Relaxed structures: Ti

Shear strain was applied to pure Ti between [0001] and [11-20]. The strain is the decrease of the right angle between them, in hundredths of a radian. Only the atoms relaxed in the strained cells.

Ti (P63/mmc), relaxed in SG4 (VASP):
{"group": "P6_3/mmc", "cell": {"a": 2.904, "c": 4.591}, "sites": [["Ti", "2c", "1/3", "2/3", 0.25]]}

Ti (P63/mmc), relaxed in rSCAN (VASP):
{"group": "P6_3/mmc", "cell": {"a": 2.929, "c": 4.629}, "sites": [["Ti", "2c", "1/3", "2/3", 0.25]]}

Ti (P63/mmc), +2.25% shear strain between [0001] and [11-20], relaxed in r2SCAN (VASP):
{"group": "C2/c", "cell": {"a": 2.935, "b": 5.083, "c": 4.641, "beta": 91.29}, "sites": [["Ti", "4e", 0, 0.3334, 0.75]]}

Ti (P63/mmc), +2.25% shear strain between [0001] and [11-20], relaxed in PBEsol (VASP):
{"group": "C2/c", "cell": {"a": 2.897, "b": 5.017, "c": 4.578, "beta": 91.29}, "sites": [["Ti", "4e", 0, 0.3333, 0.75]]}

Ti (P63/mmc), +2.25% shear strain between [0001] and [11-20], relaxed in SG4 (VASP):
{"group": "C2/c", "cell": {"a": 2.904, "b": 5.03, "c": 4.591, "beta": 91.29}, "sites": [["Ti", "4e", 0, 0.3333, 0.75]]}

Ti (P63/mmc), +2.25% shear strain between [0001] and [11-20], relaxed in rSCAN (VASP):
{"group": "C2/c", "cell": {"a": 2.929, "b": 5.074, "c": 4.629, "beta": 91.29}, "sites": [["Ti", "4e", 0, 0.332, 0.75]]}

Ti (P63/mmc), +4.5% shear strain between [0001] and [11-20], relaxed in r2SCAN (VASP):
{"group": "C2/c", "cell": {"a": 2.935, "b": 5.083, "c": 4.642, "beta": 92.58}, "sites": [["Ti", "4e", 0, 0.3335, 0.75]]}

Ti (P63/mmc), +4.5% shear strain between [0001] and [11-20], relaxed in PBEsol (VASP):
{"group": "C2/c", "cell": {"a": 2.897, "b": 5.017, "c": 4.579, "beta": 92.58}, "sites": [["Ti", "4e", 0, 0.3334, 0.75]]}

Ti (P63/mmc), +4.5% shear strain between [0001] and [11-20], relaxed in SG4 (VASP):
{"group": "C2/c", "cell": {"a": 2.905, "b": 5.03, "c": 4.592, "beta": 92.58}, "sites": [["Ti", "4e", 0, 0.3334, 0.75]]}

Ti (P63/mmc), +4.5% shear strain between [0001] and [11-20], relaxed in rSCAN (VASP):
{"group": "C2/c", "cell": {"a": 2.93, "b": 5.074, "c": 4.63, "beta": 92.58}, "sites": [["Ti", "4e", 0, 0.3329, 0.75]]}

Ti (P63/mmc), +6.75% shear strain between [0001] and [11-20], relaxed in r2SCAN (VASP):
{"group": "C2/c", "cell": {"a": 2.936, "b": 5.083, "c": 4.644, "beta": 93.87}, "sites": [["Ti", "4e", 0, 0.3337, 0.75]]}

Ti (P63/mmc), +6.75% shear strain between [0001] and [11-20], relaxed in PBEsol (VASP):
{"group": "C2/c", "cell": {"a": 2.898, "b": 5.017, "c": 4.58, "beta": 93.87}, "sites": [["Ti", "4e", 0, 0.3336, 0.75]]}

Ti (P63/mmc), +6.75% shear strain between [0001] and [11-20], relaxed in SG4 (VASP):
{"group": "C2/c", "cell": {"a": 2.906, "b": 5.03, "c": 4.593, "beta": 93.87}, "sites": [["Ti", "4e", 0, 0.3336, 0.75]]}

Ti (P63/mmc), +6.75% shear strain between [0001] and [11-20], relaxed in rSCAN (VASP):
{"group": "C2/c", "cell": {"a": 2.931, "b": 5.074, "c": 4.631, "beta": 93.87}, "sites": [["Ti", "4e", 0, 0.3331, 0.75]]}
